Magnetic moments of LiMg2Mn3O8 (R3m)

The starting structure is Materials Project mp-756823.

Method
VASP relaxed the atoms and the lattice in PBE+U, with PBE PAW potentials (Li_sv, O, Mg, Mn_pv), a 520 eV cutoff, Gaussian smearing of 0.05 eV, U = 3.9 eV on Mn d and 5×5×5 k-points along the computed cell's own vectors. r2SCAN was run once at that geometry, with no U, from the same starting spins. The spins are collinear and spin–orbit coupling is left out, so no moment has an orbital part. An atom's moment is the part within a sphere round it, so the atoms' moments needn't add up to the cell's. In a test, such moments on V to Ni lay typically 0.2 to 0.4 μB from measured ordered moments. In a test, a search of spin orders like the one below ended with antiparallel spins for three in four known antiferromagnets, and with parallel ones for seven in eight ferromagnets.

Computing times, on virtual CPUs of a shared server
Method | k-points | Work | Runs | Total CPU time
PBE+U (VASP) | 5×5×5 | 1 cell of 14 atoms, relaxed | 7 | 1.7 h
r2SCAN (VASP) | 5×5×5 | 1 cell of 14 atoms, fixed geometry | 1 | 11 min
A total includes any relaxation, mostly from another method's geometry, and further runs for band edges, spin states, other properties or references, whose cells and meshes can differ.

A machine-learned potential finds that the relaxed structure, once disturbed, distorts and gains about 12 meV per atom or more. In a metal, r2SCAN tends to overstate moments. The PBE+U formation energy is against the pure elements, each relaxed by the same method but with no U on Mn. It includes the fitted corrections of Wang et al. (2021) that the Materials Project uses: −0.687 eV for each O and −1.668 eV for each Mn. In a test on known compounds, such values lay typically 0.05 eV per atom from measured enthalpies, and over 0.18 in one case of ten. It doesn't show whether the crystal is stable against other compounds.

Structure
The crystal is trigonal (R3m). Its 14-atom cell in JSON:
{"lattice_angstrom": [[2.9746, 1.7174, 4.85], [-2.9746, 1.7174, 4.85], [0.0, -3.4348, 4.85]], "species": ["Li", "O", "O", "O", "O", "O", "O", "O", "O", "Mg", "Mg", "Mn", "Mn", "Mn"], "fractional": [[0.1154, 0.1154, 0.1154], [0.743, 0.743, 0.743], [0.7447, 0.7447, 0.291], [0.7447, 0.291, 0.7447], [0.291, 0.7447, 0.7447], [0.2548, 0.7074, 0.2548], [0.7074, 0.2548, 0.2548], [0.2548, 0.2548, 0.7074], [0.2588, 0.2588, 0.2588], [0.8832, 0.8832, 0.8832], [0.5, 0.5, 0.5], [0.0042, 0.499, 0.499], [0.499, 0.0042, 0.499], [0.499, 0.499, 0.0042]]}

Spin moments in μB, in the same order of atoms:
PBE+U: 0.00 −0.10 −0.06 −0.06 −0.06 −0.09 −0.09 −0.09 −0.13 0.01 0.01 3.51 3.51 3.51
r2SCAN: 0.00 −0.01 −0.01 −0.01 −0.01 −0.02 −0.02 −0.02 −0.02 0.01 0.01 3.28 3.28 3.28

Results
Net spin moment of the 14-atom cell: PBE+U gives 10.00 μB, r2SCAN gives 9.99 μB
Formation energy: PBE+U gives −2.326 eV/atom
Volume: PBE+U gives 10.62 Å³ per atom

In PBE+U the state given has parallel spins, and no gap or one of under 0.1 eV. Its spins started with sizes of 5 μB on Mn. The crystal was first relaxed from a start with parallel spins, and two other patterns of signs were then tried at that geometry. The first state is the one given. The nearest other had antiparallel spins that cancel, and lay 17 meV per atom of Mn above it. An order that wasn't tried may lie lower. The relaxation kept the symmetry of the atoms and their starting spins. Any distortions of under 0.02 Å were then averaged out.